Relaxed structures: AgCu2I2Br2

In AgCu2I2Br2, a fraction x of the Ag atoms was replaced by Au. Every composition used one cell of 14 atoms with 2 of these sites, and the atoms and the lattice relaxed.

AgCu2I2Br2 (Cmm2), relaxed in r2SCAN (VASP):
{"group": "Cmm2", "cell": {"a": 8.041, "b": 8.277, "c": 6.256}, "sites": [["Ag", "2a", 0, 0, 0.0185], ["Br", "4e", 0, 0.2617, 0.2684], ["Cu", "4c", 0.25, 0.25, 0.4891], ["I", "4d", 0.2355, 0.5, 0.7333]]}

AgCu2I2Br2 (Cmm2), relaxed in PBEsol (GPAW):
{"group": "Cmm2", "cell": {"a": 7.917, "b": 8.225, "c": 6.162}, "sites": [["Ag", "2a", 0, 0, 0.0195], ["Br", "4e", 0, 0.262, 0.2648], ["Cu", "4c", 0.25, 0.25, 0.4892], ["I", "4d", 0.2328, 0.5, 0.7363]]}

AgAuCu4I4Br4 (Imm2), relaxed in PBEsol (GPAW):
{"group": "Imm2", "cell": {"a": 7.946, "b": 8.239, "c": 12.243}, "sites": [["Ag", "2b", 0, 0.5, 0.5117], ["Au", "2b", 0, 0.5, 0.9997], ["Br", "4d", 0, 0.2369, 0.6333], ["Br", "4d", 0, 0.2452, 0.1327], ["Cu", "8e", 0.2496, 0.2531, 0.2451], ["I", "4c", 0.2292, 0, 0.3666], ["I", "4c", 0.2315, 0, 0.8714]]}

AuCu2I2Br2 (Cmm2), relaxed in r2SCAN (VASP):
{"group": "Cmm2", "cell": {"a": 8.111, "b": 8.295, "c": 6.122}, "sites": [["Au", "2a", 0, 0, 0.9902], ["Br", "4e", 0, 0.2523, 0.2721], ["Cu", "4c", 0.25, 0.25, 0.4919], ["I", "4d", 0.2284, 0.5, 0.7409]]}

AuCu2I2Br2 (Cmm2), relaxed in PBEsol (GPAW):
{"group": "Cmm2", "cell": {"a": 7.965, "b": 8.236, "c": 6.1}, "sites": [["Au", "2b", 0, 0.5, 0.0027], ["Br", "4e", 0, 0.244, 0.2677], ["Cu", "4c", 0.25, 0.25, 0.4912], ["I", "4d", 0.2278, 0, 0.7398]]}
